Relaxed structures: CoAg2Cu3

Films of CoAg2Cu3 with (10-10) faces were cut to different thicknesses. Each has the bulk's composition, and bare surfaces. The in-plane lattice was held at the bulk's, and all atoms relaxed.

The (10-10) surface of CoAg2Cu3 (P-3m1), 4.6 Å film, spin-polarized, relaxed in PBEsol:
12
Lattice="2.661 0 0 0 12.8399 0 0 0 16.8456" pbc="T T F"
Ag 0 2.027 6.375
Cu 0 8.175 7.095
Cu 1.331 0.02 7.377
Co 1.331 6.211 7.535
Cu 0 4.194 7.74
Ag 0 10.644 7.876
Ag 1.331 2.196 8.97
Cu 1.331 8.646 9.106
Co 0 6.629 9.311
Cu 0 12.82 9.469
Cu 1.331 4.665 9.751
Ag 1.331 10.813 10.47

The (10-10) surface of CoAg2Cu3 (P-3m1), 4.6 Å film, spin-polarized, relaxed in r2SCAN:
12
Lattice="2.6756 0 0 0 13.0651 0 0 0 16.8456" pbc="T T F"
Ag 0 2.082 6.398
Cu 0 8.321 7.049
Cu 1.338 0.041 7.381
Co 1.338 6.327 7.533
Cu 0 4.262 7.801
Ag 0 10.843 7.812
Ag 1.338 2.222 9.034
Cu 1.338 8.803 9.045
Co 0 6.738 9.313
Cu 0 13.024 9.465
Cu 1.338 4.744 9.796
Ag 1.338 10.983 10.447

The (10-10) surface of CoAg2Cu3 (P-3m1), 6.9 Å film, spin-polarized, relaxed in PBEsol:
18
Lattice="2.661 0 0 0 12.8399 0 0 0 19.153" pbc="T T F"
Ag 0 2.093 6.419
Cu 0 8.133 6.922
Cu 1.331 12.828 7.418
Co 1.331 6.267 7.691
Ag 0 10.589 7.761
Cu 0 4.287 8.017
Ag 1.331 2.169 8.871
Cu 1.331 8.454 8.955
Cu 0 0 9.576
Co 0 6.42 9.576
Cu 1.331 4.386 10.198
Ag 1.331 10.671 10.282
Cu 0 8.553 11.136
Ag 0 2.251 11.392
Co 1.331 6.573 11.462
Cu 1.331 0.011 11.735
Cu 0 4.707 12.231
Ag 0 10.747 12.734

The (10-10) surface of CoAg2Cu3 (P-3m1), 6.9 Å film, spin-polarized, relaxed in r2SCAN:
18
Lattice="2.6756 0 0 0 13.0651 0 0 0 19.153" pbc="T T F"
Ag 0 2.166 6.465
Cu 0 8.303 6.823
Cu 1.338 0.017 7.443
Co 1.338 6.409 7.634
Ag 0 10.796 7.661
Cu 0 4.387 8.105
Ag 1.338 2.221 8.943
Cu 1.338 8.606 8.861
Cu 0 0 9.576
Co 0 6.533 9.576
Ag 1.338 10.844 10.21
Cu 1.338 4.459 10.292
Cu 0 8.678 11.048
Ag 0 2.269 11.492
Co 1.338 6.656 11.519
Cu 1.338 13.048 11.71
Cu 0 4.762 12.33
Ag 0 10.899 12.688

The (10-10) surface of CoAg2Cu3 (P-3m1), 9.2 Å film, spin-polarized, relaxed in PBEsol:
24
Lattice="2.661 0 0 0 12.8399 0 0 0 21.4603" pbc="T T F"
Ag 0 2.011 6.336
Cu 0 8.084 6.991
Cu 1.331 12.765 7.416
Co 1.331 6.25 7.825
Ag 0 10.539 7.777
Cu 0 4.275 8.046
Ag 1.331 2.146 8.748
Cu 1.331 8.424 9.03
Cu 0 12.817 9.603
Co 0 6.401 9.72
Cu 1.331 4.381 10.25
Ag 1.331 10.658 10.29
Ag 0 2.182 11.171
Cu 0 8.458 11.21
Co 1.331 6.439 11.74
Cu 1.331 0.023 11.857
Cu 0 4.416 12.43
Ag 0 10.694 12.713
Cu 1.331 8.565 13.415
Co 0 6.59 13.636
Ag 1.331 2.301 13.683
Cu 0 0.075 14.044
Cu 1.331 4.756 14.469
Ag 1.331 10.829 15.125
